Crystal record: HfCdNAs (R-3m)

HfCdNAs was modelled from ThCdNAs (R-3m) by replacing Th by Hf.

Structure relaxed by PBEsol in our DFT code. Also run on that structure: the hybrid HSE06 (our DFT code). Relaxed separately: the machine-learned potential PET-OMat-S and r2SCAN (VASP).

Computing times, on virtual CPUs of a shared AMD EPYC server
Method | k-points | One run
PBEsol (our DFT code) | 10×10×10 | 2.3 min on 1 CPU
TM (VASP) | 10×10×10 | not given
r2SCAN (VASP) | 10×10×10 | not given
HISS (our DFT code) | 6×6×6 | 3.8 min on 6 CPUs
HSE06 (our DFT code) | 10×10×10 | 4.5 min on 16 CPUs
PET-OMat-S | n/a | under 1 s on 1 CPU
One run is the wall time to compute the 8-atom cell from scratch, at fixed geometry with those k-points, plus any analysis of its bands, orbitals and charges, which differs between methods.

The cell's proportions changed by 45% as it relaxed. A machine-learned potential finds that this structure, once disturbed, distorts and gains at least 22 meV per atom. HSE06 tends to make a metal's bands too wide and its moments too large, so a GGA is often nearer to measurement. The density of states is a broadened average over interpolated bands, and can be 20% or more from the value at the Fermi level itself.

data_HfCdNAs
_symmetry_space_group_name_H-M 'R-3m'
_symmetry_Int_Tables_number 166
_cell_length_a 3.507
_cell_length_b 3.507
_cell_length_c 39.915
_cell_angle_alpha 90
_cell_angle_beta 90
_cell_angle_gamma 120
loop_
_atom_site_label
_atom_site_fract_x
_atom_site_fract_y
_atom_site_fract_z
N1 0 0 0.1888
As1 0 0 0.4115
Cd1 0 0 0.3056
Hf1 0 0 0.1335

At 0 K, PET-OMat-S finds it unstable against strain.

Method | Formation energy (eV/atom) | Volume per atom (Å³) | Density of states at E_F (states/eV per atom)
PBEsol | −0.764 | 17.71 | 0.39
HSE06 | n/a | n/a | 0.31
PET-OMat-S | −0.776 | 18.38 | n/a
r2SCAN | −0.894 | 18.05 | 0.38

It has no band gap in PBEsol. It has none in HSE06 either.